Relaxed structures: Mo4S4SeTe3

One point defect at a time was put into Mo4S4SeTe3: S vacancy (site 1 of 4); S vacancy (site 2 of 4); Te vacancy (site 2 of 3). The perfect cell has 36 atoms. Its lattice was held, and the atoms relaxed.

Mo4S4SeTe3 (P3m1), relaxed in r2SCAN+D3(BJ) (VASP):
{"group": "P3m1", "cell": {"a": 3.314, "c": 26.201}, "sites": [["Mo", "1a", 0, 0, 0.3814], ["Mo", "1a", 0, 0, 0.8738], ["Mo", "1b", "1/3", "2/3", 0.103], ["Mo", "1b", "1/3", "2/3", 0.6341], ["S", "1a", 0, 0, 0.0467], ["S", "1a", 0, 0, 0.577], ["S", "1b", "1/3", "2/3", 0.8162], ["S", "1b", "1/3", "2/3", 0.9316], ["Se", "1a", 0, 0, 0.6977], ["Te", "1a", 0, 0, 0.1758], ["Te", "1b", "1/3", "2/3", 0.3095], ["Te", "1b", "1/3", "2/3", 0.4533]]}

A neutral S vacancy (site 1 of 4) in Mo4S4SeTe3 (P3m1), 36-atom cell, relaxed in r2SCAN+D3(BJ) (VASP):
{"group": "P31m", "cell": {"a": 5.739, "c": 26.201}, "sites": [["Mo", "1a", 0, 0, 0.3651], ["Mo", "1a", 0, 0, 0.8978], ["Mo", "2b", "1/3", "2/3", 0.3649], ["Mo", "2b", "1/3", "2/3", 0.8979], ["Mo", "3c", 0, 0.3333, 0.6184], ["Mo", "3c", 0, 0.3455, 0.126], ["S", "1a", 0, 0, 0.0741], ["S", "2b", "1/3", "2/3", 0.0671], ["S", "2b", "1/3", "2/3", 0.1838], ["S", "3c", 0, 0.3329, 0.954], ["S", "3c", 0, 0.3335, 0.4221], ["Se", "3c", 0, 0.3328, 0.3013], ["Te", "1a", 0, 0, 0.5464], ["Te", "1a", 0, 0, 0.6902], ["Te", "2b", "1/3", "2/3", 0.5464], ["Te", "2b", "1/3", "2/3", 0.6902], ["Te", "3c", 0, 0.3335, 0.825]]}

A neutral S vacancy (site 1 of 4) in Mo4S4SeTe3 (P3m1), 36-atom cell, relaxed in PBE+D3(BJ) (GPAW):
{"group": "P31m", "cell": {"a": 5.689, "c": 25.509}, "sites": [["Mo", "1a", 0, 0, 0.3666], ["Mo", "1a", 0, 0, 0.8961], ["Mo", "2b", "1/3", "2/3", 0.3664], ["Mo", "2b", "1/3", "2/3", 0.8962], ["Mo", "3c", 0, 0.3333, 0.6191], ["Mo", "3c", 0, 0.3427, 0.1261], ["S", "1a", 0, 0, 0.0713], ["S", "2b", "1/3", "2/3", 0.0654], ["S", "2b", "1/3", "2/3", 0.1859], ["S", "3c", 0, 0.3328, 0.9544], ["S", "3c", 0, 0.3335, 0.4256], ["Se", "3c", 0, 0.3328, 0.3004], ["Te", "1a", 0, 0, 0.5445], ["Te", "1a", 0, 0, 0.6934], ["Te", "2b", "1/3", "2/3", 0.5445], ["Te", "2b", "1/3", "2/3", 0.6934], ["Te", "3c", 0, 0.3335, 0.8207]]}

A neutral S vacancy (site 2 of 4) in Mo4S4SeTe3 (P3m1), 36-atom cell, relaxed in r2SCAN+D3(BJ) (VASP):
{"group": "P31m", "cell": {"a": 5.739, "c": 26.201}, "sites": [["Mo", "1a", 0, 0, 0.1258], ["Mo", "1a", 0, 0, 0.6182], ["Mo", "2b", "1/3", "2/3", 0.1259], ["Mo", "2b", "1/3", "2/3", 0.6181], ["Mo", "3c", 0, 0.6545, 0.3664], ["Mo", "3c", 0, 0.6667, 0.8968], ["S", "1a", 0, 0, 0.953], ["S", "2b", "1/3", "2/3", 0.4236], ["S", "2b", "1/3", "2/3", 0.953], ["S", "3c", 0, 0.6665, 0.0682], ["S", "3c", 0, 0.6672, 0.1835], ["Se", "1a", 0, 0, 0.3079], ["Se", "2b", "1/3", "2/3", 0.3015], ["Te", "1a", 0, 0, 0.824], ["Te", "2b", "1/3", "2/3", 0.824], ["Te", "3c", 0, 0.6665, 0.6899], ["Te", "3c", 0, 0.6673, 0.5461]]}

A neutral S vacancy (site 2 of 4) in Mo4S4SeTe3 (P3m1), 36-atom cell, relaxed in PBE+D3(BJ) (GPAW):
{"group": "P31m", "cell": {"a": 5.689, "c": 25.509}, "sites": [["Mo", "1a", 0, 0, 0.1258], ["Mo", "1a", 0, 0, 0.6192], ["Mo", "2b", "1/3", "2/3", 0.1259], ["Mo", "2b", "1/3", "2/3", 0.6189], ["Mo", "3c", 0, 0.6582, 0.3677], ["Mo", "3c", 0, 0.6667, 0.8953], ["S", "1a", 0, 0, 0.9535], ["S", "2b", "1/3", "2/3", 0.427], ["S", "2b", "1/3", "2/3", 0.9536], ["S", "3c", 0, 0.6665, 0.0661], ["S", "3c", 0, 0.6672, 0.1856], ["Se", "1a", 0, 0, 0.3058], ["Se", "2b", "1/3", "2/3", 0.3009], ["Te", "1a", 0, 0, 0.8198], ["Te", "2b", "1/3", "2/3", 0.8198], ["Te", "3c", 0, 0.6664, 0.6933], ["Te", "3c", 0, 0.6675, 0.5445]]}

A neutral Te vacancy (site 2 of 3) in Mo4S4SeTe3 (P3m1), 36-atom cell, relaxed in r2SCAN+D3(BJ) (VASP):
{"group": "P31m", "cell": {"a": 5.739, "c": 26.201}, "sites": [["Mo", "1a", 0, 0, 0.366], ["Mo", "1a", 0, 0, 0.8965], ["Mo", "2b", "1/3", "2/3", 0.3659], ["Mo", "2b", "1/3", "2/3", 0.896], ["Mo", "3c", 0, 0.3141, 0.6197], ["Mo", "3c", 0, 0.3333, 0.1256], ["S", "1a", 0, 0, 0.0679], ["S", "1a", 0, 0, 0.1832], ["S", "2b", "1/3", "2/3", 0.0679], ["S", "2b", "1/3", "2/3", 0.1832], ["S", "3c", 0, 0.3337, 0.423], ["S", "3c", 0, 0.3339, 0.9524], ["Se", "3c", 0, 0.3332, 0.3023], ["Te", "1a", 0, 0, 0.5448], ["Te", "2b", "1/3", "2/3", 0.5502], ["Te", "2b", "1/3", "2/3", 0.6912], ["Te", "3c", 0, 0.332, 0.8233]]}

A neutral Te vacancy (site 2 of 3) in Mo4S4SeTe3 (P3m1), 36-atom cell, relaxed in PBE+D3(BJ) (GPAW):
{"group": "P31m", "cell": {"a": 5.689, "c": 25.509}, "sites": [["Mo", "1a", 0, 0, 0.3671], ["Mo", "1a", 0, 0, 0.8956], ["Mo", "2b", "1/3", "2/3", 0.367], ["Mo", "2b", "1/3", "2/3", 0.8949], ["Mo", "3c", 0, 0.3163, 0.6202], ["Mo", "3c", 0, 0.3333, 0.1258], ["S", "1a", 0, 0, 0.066], ["S", "1a", 0, 0, 0.1854], ["S", "2b", "1/3", "2/3", 0.066], ["S", "2b", "1/3", "2/3", 0.1854], ["S", "3c", 0, 0.3337, 0.4262], ["S", "3c", 0, 0.3343, 0.9534], ["Se", "3c", 0, 0.3333, 0.301], ["Te", "1a", 0, 0, 0.543], ["Te", "2b", "1/3", "2/3", 0.5479], ["Te", "2b", "1/3", "2/3", 0.694], ["Te", "3c", 0, 0.3314, 0.8196]]}
